Relaxed structures: GeSiCSn

In GeSiCSn, a fraction x of the Ge atoms was replaced by Pb. Every composition used one cell of 12 atoms with 3 of these sites, and the atoms and the lattice relaxed.

GeSiCSn (Cm), relaxed in r2SCAN (VASP):
{"group": "Cm", "cell": {"a": 16.32, "b": 3.657, "c": 7.562, "beta": 103.27}, "sites": [["C", "2a", 0.3292, 0, 0.6994], ["C", "2a", 0.3462, 0, 0.1324], ["C", "2a", 0.4821, 0.5, 0.0077], ["Ge", "2a", 0.1658, 0.5, 0.3364], ["Ge", "2a", 0.174, 0.5, 0.8445], ["Ge", "2a", 0.4935, 0.5, 0.4786], ["Si", "2a", 0.0867, 0.5, 0.551], ["Si", "2a", 0.2684, 0, 0.8896], ["Si", "2a", 0.4096, 0.5, 0.1659], ["Sn", "2a", 0.0601, 0.5, 0.0338], ["Sn", "2a", 0.2785, 0, 0.3814], ["Sn", "2a", 0.406, 0.5, 0.7292]]}

GeSiCSn (Cm), relaxed in LDA (VASP):
{"group": "Cm", "cell": {"a": 16.167, "b": 3.616, "c": 7.493, "beta": 103.17}, "sites": [["C", "2a", 0.329, 0, 0.698], ["C", "2a", 0.3464, 0, 0.1333], ["C", "2a", 0.4818, 0.5, 0.0068], ["Ge", "2a", 0.166, 0.5, 0.3356], ["Ge", "2a", 0.1739, 0.5, 0.8467], ["Ge", "2a", 0.4933, 0.5, 0.4772], ["Si", "2a", 0.0871, 0.5, 0.5524], ["Si", "2a", 0.2687, 0, 0.8905], ["Si", "2a", 0.4088, 0.5, 0.1658], ["Sn", "2a", 0.0593, 0.5, 0.0339], ["Sn", "2a", 0.2795, 0, 0.3815], ["Sn", "2a", 0.4062, 0.5, 0.7284]]}

GeSiCSn (Cm), relaxed in PBE (CP2K):
{"group": "Cm", "cell": {"a": 16.513, "b": 3.695, "c": 7.669, "beta": 103.25}, "sites": [["C", "2a", 0.3291, 0, 0.7022], ["C", "2a", 0.3469, 0, 0.1284], ["C", "2a", 0.4818, 0.5, 0.0081], ["Ge", "2a", 0.1651, 0.5, 0.3374], ["Ge", "2a", 0.1746, 0.5, 0.8455], ["Ge", "2a", 0.4931, 0.5, 0.477], ["Si", "2a", 0.0865, 0.5, 0.5526], ["Si", "2a", 0.2692, 0, 0.8901], ["Si", "2a", 0.4093, 0.5, 0.163], ["Sn", "2a", 0.0601, 0.5, 0.0346], ["Sn", "2a", 0.2785, 0, 0.3813], ["Sn", "2a", 0.4059, 0.5, 0.7298]]}

PbGe2Si3C3Sn3 (Cm), relaxed in LDA (VASP):
{"group": "Cm", "cell": {"a": 17.028, "b": 3.381, "c": 8.223, "beta": 105.15}, "sites": [["C", "2a", 0.0147, 0, 0.979], ["C", "2a", 0.1501, 0.5, 0.907], ["C", "2a", 0.1643, 0.5, 0.2939], ["Ge", "2a", 0.0336, 0, 0.5492], ["Ge", "2a", 0.3358, 0, 0.635], ["Pb", "2a", 0.3409, 0, 0.1657], ["Si", "2a", 0.0962, 0, 0.8627], ["Si", "2a", 0.2137, 0.5, 0.1219], ["Si", "2a", 0.4309, 0, 0.4741], ["Sn", "2a", 0.0806, 0, 0.2499], ["Sn", "2a", 0.2039, 0.5, 0.5812], ["Sn", "2a", 0.4352, 0, 0.9305]]}

PbGe2Si3C3Sn3 (Cm), relaxed in PBE (CP2K):
{"group": "Cm", "cell": {"a": 17.659, "b": 3.46, "c": 8.391, "beta": 105.64}, "sites": [["C", "2a", 0.0148, 0, 0.9811], ["C", "2a", 0.1451, 0.5, 0.9129], ["C", "2a", 0.166, 0.5, 0.2945], ["Ge", "2a", 0.0308, 0, 0.5481], ["Ge", "2a", 0.3408, 0, 0.6315], ["Pb", "2a", 0.3373, 0, 0.1588], ["Si", "2a", 0.0938, 0, 0.8667], ["Si", "2a", 0.211, 0.5, 0.1216], ["Si", "2a", 0.4309, 0, 0.4659], ["Sn", "2a", 0.0834, 0, 0.2537], ["Sn", "2a", 0.2097, 0.5, 0.5826], ["Sn", "2a", 0.4364, 0, 0.9326]]}

Pb2GeSi3C3Sn3 (Cm), unstable to distortion according to a learned potential, relaxed in LDA (VASP):
{"group": "Cm", "cell": {"a": 17.767, "b": 3.339, "c": 8.752, "beta": 107.27}, "sites": [["C", "2a", 0.0111, 0, 0.9852], ["C", "2a", 0.143, 0.5, 0.9293], ["C", "2a", 0.167, 0.5, 0.2907], ["Ge", "2a", 0.3417, 0, 0.6279], ["Pb", "2a", 0.049, 0, 0.5645], ["Pb", "2a", 0.3353, 0, 0.1466], ["Si", "2a", 0.0942, 0, 0.8951], ["Si", "2a", 0.2113, 0.5, 0.1274], ["Si", "2a", 0.4206, 0, 0.4513], ["Sn", "2a", 0.0822, 0, 0.2438], ["Sn", "2a", 0.2121, 0.5, 0.5589], ["Sn", "2a", 0.4325, 0, 0.9294]]}

Pb2GeSi3C3Sn3 (Cm), unstable to distortion according to a learned potential, relaxed in PBE (CP2K):
{"group": "Cm", "cell": {"a": 18.342, "b": 3.414, "c": 8.963, "beta": 107.5}, "sites": [["C", "2a", 0.3316, 0, 0.7106], ["C", "2a", 0.3602, 0, 0.0667], ["C", "2a", 0.4886, 0.5, 0.0145], ["Ge", "2a", 0.1553, 0.5, 0.375], ["Pb", "2a", 0.1676, 0.5, 0.8557], ["Pb", "2a", 0.4523, 0.5, 0.4358], ["Si", "2a", 0.0792, 0.5, 0.5537], ["Si", "2a", 0.291, 0, 0.8738], ["Si", "2a", 0.407, 0.5, 0.0997], ["Sn", "2a", 0.0664, 0.5, 0.0693], ["Sn", "2a", 0.2849, 0, 0.4417], ["Sn", "2a", 0.4159, 0.5, 0.7535]]}

PbSiCSn (Cm), unstable to distortion according to a learned potential, relaxed in r2SCAN (VASP):
{"group": "Cm", "cell": {"a": 17.269, "b": 3.371, "c": 9.526, "beta": 104.8}, "sites": [["C", "2a", 0.0021, 0, 0.9956], ["C", "2a", 0.1436, 0.5, 0.9606], ["C", "2a", 0.1478, 0.5, 0.2851], ["Pb", "2a", 0.0644, 0, 0.6227], ["Pb", "2a", 0.332, 0, 0.1559], ["Pb", "2a", 0.3618, 0, 0.5908], ["Si", "2a", 0.0939, 0, 0.9303], ["Si", "2a", 0.2039, 0.5, 0.1463], ["Si", "2a", 0.4686, 0, 0.3819], ["Sn", "2a", 0.0589, 0, 0.2347], ["Sn", "2a", 0.2008, 0.5, 0.5223], ["Sn", "2a", 0.4221, 0, 0.9239]]}

PbSiCSn (Cm), unstable to distortion according to a learned potential, relaxed in LDA (VASP):
{"group": "Cm", "cell": {"a": 17.049, "b": 3.325, "c": 9.394, "beta": 104.8}, "sites": [["C", "2a", 0.0021, 0, 0.9953], ["C", "2a", 0.1451, 0.5, 0.9596], ["C", "2a", 0.1478, 0.5, 0.2875], ["Pb", "2a", 0.0606, 0, 0.6229], ["Pb", "2a", 0.3332, 0, 0.1543], ["Pb", "2a", 0.3626, 0, 0.5891], ["Si", "2a", 0.0946, 0, 0.9289], ["Si", "2a", 0.2051, 0.5, 0.1481], ["Si", "2a", 0.4684, 0, 0.3822], ["Sn", "2a", 0.0589, 0, 0.2345], ["Sn", "2a", 0.1999, 0.5, 0.5266], ["Sn", "2a", 0.4217, 0, 0.921]]}

PbSiCSn (Cm), unstable to distortion according to a learned potential, relaxed in PBE (CP2K):
{"group": "Cm", "cell": {"a": 17.581, "b": 3.386, "c": 9.68, "beta": 104.59}, "sites": [["C", "2a", 0.0032, 0, 0.9955], ["C", "2a", 0.1429, 0.5, 0.9642], ["C", "2a", 0.1479, 0.5, 0.2836], ["Pb", "2a", 0.0582, 0, 0.6239], ["Pb", "2a", 0.3324, 0, 0.1558], ["Pb", "2a", 0.3674, 0, 0.5895], ["Si", "2a", 0.0942, 0, 0.9343], ["Si", "2a", 0.2036, 0.5, 0.1469], ["Si", "2a", 0.4683, 0, 0.3795], ["Sn", "2a", 0.0593, 0, 0.2339], ["Sn", "2a", 0.1995, 0.5, 0.5204], ["Sn", "2a", 0.4233, 0, 0.9225]]}
